Relaxed structures: DyNiSi2

Films of DyNiSi2 with (001) faces were cut to different thicknesses. Each has the bulk's composition, and bare surfaces. The in-plane lattice was held at the bulk's, and all atoms relaxed.

DyNiSi2 (Cmcm), spin-polarized, not the ground state, relaxed in PBEsol:
{"group": "Cmcm", "cell": {"a": 3.949, "b": 16.249, "c": 3.94}, "sites": [["Dy", "4c", 0, 0.1062, 0.75], ["Ni", "4c", 0, 0.3218, 0.75], ["Si", "4c", 0, 0.2501, 0.25], ["Si", "4c", 0, 0.4595, 0.75]]}

The (001) surface of DyNiSi2 (Cmcm), 3.9 Å film, spin-polarized, not the ground state, relaxed in PBEsol:
8
Lattice="8.3608 -0.0008 0 -0.9321 3.8372 0 0 0 14.9696" pbc="T T F"
Si 3.98 0.967 6.501
Si 0.143 2.067 6.513
Ni 2.342 2.601 6.501
Dy 5.754 3.43 6.545
Dy 1.675 0.407 8.424
Ni 5.087 1.236 8.468
Si 7.286 1.77 8.457
Si 3.449 2.87 8.469
